Relaxed structures: La2Rh4FeBi3

In La2Rh4FeBi3, every Fe atom was replaced by Co, Cu, Pd or Pt. Each began in the structure of La2Rh4FeBi3, and the atoms and the lattice relaxed within its symmetry.

La2Rh4FeBi3 (P-4m2), spin-polarized, not the ground state, relaxed in N12 (VASP):
{"group": "P-4m2", "cell": {"a": 4.39, "c": 11.152}, "sites": [["Bi", "1b", 0.5, 0.5, 0], ["Bi", "2g", 0, 0.5, 0.6386], ["Fe", "1a", 0, 0, 0], ["La", "2g", 0, 0.5, 0.2357], ["Rh", "1c", 0.5, 0.5, 0.5], ["Rh", "1d", 0, 0, 0.5], ["Rh", "2g", 0, 0.5, 0.8742]]}

La2Rh4FeBi3 (P-4m2), spin-polarized, not the ground state, relaxed in AM05 (VASP):
{"group": "P-4m2", "cell": {"a": 4.408, "c": 10.992}, "sites": [["Bi", "1b", 0.5, 0.5, 0], ["Bi", "2g", 0, 0.5, 0.6379], ["Fe", "1a", 0, 0, 0], ["La", "2g", 0, 0.5, 0.2349], ["Rh", "1c", 0.5, 0.5, 0.5], ["Rh", "1d", 0, 0, 0.5], ["Rh", "2g", 0, 0.5, 0.8761]]}

La2Rh4FeBi3 (P-4m2), spin-polarized, not the ground state, relaxed in HISS (our DFT code) (doubtful):
{"group": "P-4m2", "cell": {"a": 4.529, "c": 10.672}, "sites": [["Bi", "1b", 0.5, 0.5, 0], ["Bi", "2g", 0, 0.5, 0.6327], ["Fe", "1a", 0, 0, 0], ["La", "2g", 0, 0.5, 0.2424], ["Rh", "1c", 0.5, 0.5, 0.5], ["Rh", "1d", 0, 0, 0.5], ["Rh", "2g", 0, 0.5, 0.8784]]}

La2Rh4CoBi3 (P-4m2), spin-polarized, relaxed in PBEsol (our DFT code):
{"group": "P-4m2", "cell": {"a": 4.416, "c": 10.943}, "sites": [["Bi", "1b", 0.5, 0.5, 0], ["Bi", "2g", 0, 0.5, 0.6384], ["Co", "1a", 0, 0, 0], ["La", "2g", 0, 0.5, 0.2361], ["Rh", "1c", 0.5, 0.5, 0.5], ["Rh", "1d", 0, 0, 0.5], ["Rh", "2g", 0, 0.5, 0.8782]]}

La2Rh4CoBi3 (P-4m2), spin-polarized, relaxed in N12 (VASP):
{"group": "P-4m2", "cell": {"a": 4.366, "c": 11.212}, "sites": [["Bi", "1b", 0.5, 0.5, 0], ["Bi", "2g", 0, 0.5, 0.6385], ["Co", "1a", 0, 0, 0], ["La", "2g", 0, 0.5, 0.2349], ["Rh", "1c", 0.5, 0.5, 0.5], ["Rh", "1d", 0, 0, 0.5], ["Rh", "2g", 0, 0.5, 0.8735]]}

La2Rh4CoBi3 (P-4m2), spin-polarized, relaxed in HISS (our DFT code):
{"group": "P-4m2", "cell": {"a": 4.521, "c": 10.668}, "sites": [["Bi", "1b", 0.5, 0.5, 0], ["Bi", "2g", 0, 0.5, 0.6336], ["Co", "1a", 0, 0, 0], ["La", "2g", 0, 0.5, 0.2406], ["Rh", "1c", 0.5, 0.5, 0.5], ["Rh", "1d", 0, 0, 0.5], ["Rh", "2g", 0, 0.5, 0.878]]}

La2Rh4CoBi3 (P-4m2), spin-polarized, relaxed in HSE06 (our DFT code):
{"group": "P-4m2", "cell": {"a": 4.446, "c": 11.004}, "sites": [["Bi", "1b", 0.5, 0.5, 0], ["Bi", "2g", 0, 0.5, 0.637], ["Co", "1a", 0, 0, 0], ["La", "2g", 0, 0.5, 0.2369], ["Rh", "1c", 0.5, 0.5, 0.5], ["Rh", "1d", 0, 0, 0.5], ["Rh", "2g", 0, 0.5, 0.8747]]}

La2Rh4CuBi3 (P-4m2), relaxed in PBEsol (our DFT code):
{"group": "P-4m2", "cell": {"a": 4.354, "c": 11.287}, "sites": [["Bi", "1b", 0.5, 0.5, 0], ["Bi", "2g", 0, 0.5, 0.6366], ["Cu", "1a", 0, 0, 0], ["La", "2g", 0, 0.5, 0.2294], ["Rh", "1c", 0.5, 0.5, 0.5], ["Rh", "1d", 0, 0, 0.5], ["Rh", "2g", 0, 0.5, 0.8678]]}

La2Rh4CuBi3 (P-4m2), relaxed in N12 (VASP):
{"group": "P-4m2", "cell": {"a": 4.307, "c": 11.585}, "sites": [["Bi", "1b", 0.5, 0.5, 0], ["Bi", "2g", 0, 0.5, 0.6359], ["Cu", "1a", 0, 0, 0], ["La", "2g", 0, 0.5, 0.2319], ["Rh", "1c", 0.5, 0.5, 0.5], ["Rh", "1d", 0, 0, 0.5], ["Rh", "2g", 0, 0.5, 0.863]]}

La2Rh4CuBi3 (P-4m2), relaxed in HISS (our DFT code):
{"group": "P-4m2", "cell": {"a": 4.406, "c": 11.091}, "sites": [["Bi", "1b", 0.5, 0.5, 0], ["Bi", "2g", 0, 0.5, 0.6371], ["Cu", "1a", 0, 0, 0], ["La", "2g", 0, 0.5, 0.2351], ["Rh", "1c", 0.5, 0.5, 0.5], ["Rh", "1d", 0, 0, 0.5], ["Rh", "2g", 0, 0.5, 0.8712]]}

La2Rh4CuBi3 (P-4m2), relaxed in HSE06 (our DFT code):
{"group": "P-4m2", "cell": {"a": 4.411, "c": 11.144}, "sites": [["Bi", "1b", 0.5, 0.5, 0], ["Bi", "2g", 0, 0.5, 0.6367], ["Cu", "1a", 0, 0, 0], ["La", "2g", 0, 0.5, 0.2338], ["Rh", "1c", 0.5, 0.5, 0.5], ["Rh", "1d", 0, 0, 0.5], ["Rh", "2g", 0, 0.5, 0.8705]]}

La2Rh4PdBi3 (P-4m2), relaxed in PBEsol (our DFT code):
{"group": "P-4m2", "cell": {"a": 4.149, "c": 12.508}, "sites": [["Bi", "1b", 0.5, 0.5, 0], ["Bi", "2g", 0, 0.5, 0.6313], ["La", "2g", 0, 0.5, 0.2185], ["Pd", "1a", 0, 0, 0], ["Rh", "1c", 0.5, 0.5, 0.5], ["Rh", "1d", 0, 0, 0.5], ["Rh", "2g", 0, 0.5, 0.8427]]}

La2Rh4PdBi3 (P-4m2), relaxed in N12 (VASP):
{"group": "P-4m2", "cell": {"a": 4.158, "c": 12.525}, "sites": [["Bi", "1b", 0.5, 0.5, 0], ["Bi", "2g", 0, 0.5, 0.6321], ["La", "2g", 0, 0.5, 0.2225], ["Pd", "1a", 0, 0, 0], ["Rh", "1c", 0.5, 0.5, 0.5], ["Rh", "1d", 0, 0, 0.5], ["Rh", "2g", 0, 0.5, 0.8442]]}

La2Rh4PdBi3 (P-4m2), relaxed in HISS (our DFT code):
{"group": "P-4m2", "cell": {"a": 4.172, "c": 12.457}, "sites": [["Bi", "1b", 0.5, 0.5, 0], ["Bi", "2g", 0, 0.5, 0.6287], ["La", "2g", 0, 0.5, 0.2228], ["Pd", "1a", 0, 0, 0], ["Rh", "1c", 0.5, 0.5, 0.5], ["Rh", "1d", 0, 0, 0.5], ["Rh", "2g", 0, 0.5, 0.8399]]}

La2Rh4PdBi3 (P-4m2), relaxed in HSE06 (our DFT code):
{"group": "P-4m2", "cell": {"a": 4.176, "c": 12.513}, "sites": [["Bi", "1b", 0.5, 0.5, 0], ["Bi", "2g", 0, 0.5, 0.6293], ["La", "2g", 0, 0.5, 0.2212], ["Pd", "1a", 0, 0, 0], ["Rh", "1c", 0.5, 0.5, 0.5], ["Rh", "1d", 0, 0, 0.5], ["Rh", "2g", 0, 0.5, 0.8403]]}

La2Rh4PtBi3 (P-4m2), relaxed in PBEsol (our DFT code):
{"group": "P-4m2", "cell": {"a": 4.167, "c": 12.429}, "sites": [["Bi", "1b", 0.5, 0.5, 0], ["Bi", "2g", 0, 0.5, 0.6315], ["La", "2g", 0, 0.5, 0.2168], ["Pt", "1a", 0, 0, 0], ["Rh", "1c", 0.5, 0.5, 0.5], ["Rh", "1d", 0, 0, 0.5], ["Rh", "2g", 0, 0.5, 0.8431]]}

La2Rh4PtBi3 (P-4m2), relaxed in N12 (VASP):
{"group": "P-4m2", "cell": {"a": 4.175, "c": 12.437}, "sites": [["Bi", "1b", 0.5, 0.5, 0], ["Bi", "2g", 0, 0.5, 0.6323], ["La", "2g", 0, 0.5, 0.2211], ["Pt", "1a", 0, 0, 0], ["Rh", "1c", 0.5, 0.5, 0.5], ["Rh", "1d", 0, 0, 0.5], ["Rh", "2g", 0, 0.5, 0.8448]]}

La2Rh4PtBi3 (P-4m2), relaxed in AM05 (VASP):
{"group": "P-4m2", "cell": {"a": 4.167, "c": 12.384}, "sites": [["Bi", "1b", 0.5, 0.5, 0], ["Bi", "2g", 0, 0.5, 0.6313], ["La", "2g", 0, 0.5, 0.2169], ["Pt", "1a", 0, 0, 0], ["Rh", "1c", 0.5, 0.5, 0.5], ["Rh", "1d", 0, 0, 0.5], ["Rh", "2g", 0, 0.5, 0.8432]]}

La2Rh4PtBi3 (P-4m2), relaxed in HISS (our DFT code):
{"group": "P-4m2", "cell": {"a": 4.181, "c": 12.402}, "sites": [["Bi", "1b", 0.5, 0.5, 0], ["Bi", "2g", 0, 0.5, 0.629], ["La", "2g", 0, 0.5, 0.2197], ["Pt", "1a", 0, 0, 0], ["Rh", "1c", 0.5, 0.5, 0.5], ["Rh", "1d", 0, 0, 0.5], ["Rh", "2g", 0, 0.5, 0.84]]}

La2Rh4PtBi3 (P-4m2), relaxed in HSE06 (our DFT code):
{"group": "P-4m2", "cell": {"a": 4.188, "c": 12.45}, "sites": [["Bi", "1b", 0.5, 0.5, 0], ["Bi", "2g", 0, 0.5, 0.6296], ["La", "2g", 0, 0.5, 0.2185], ["Pt", "1a", 0, 0, 0], ["Rh", "1c", 0.5, 0.5, 0.5], ["Rh", "1d", 0, 0, 0.5], ["Rh", "2g", 0, 0.5, 0.8405]]}
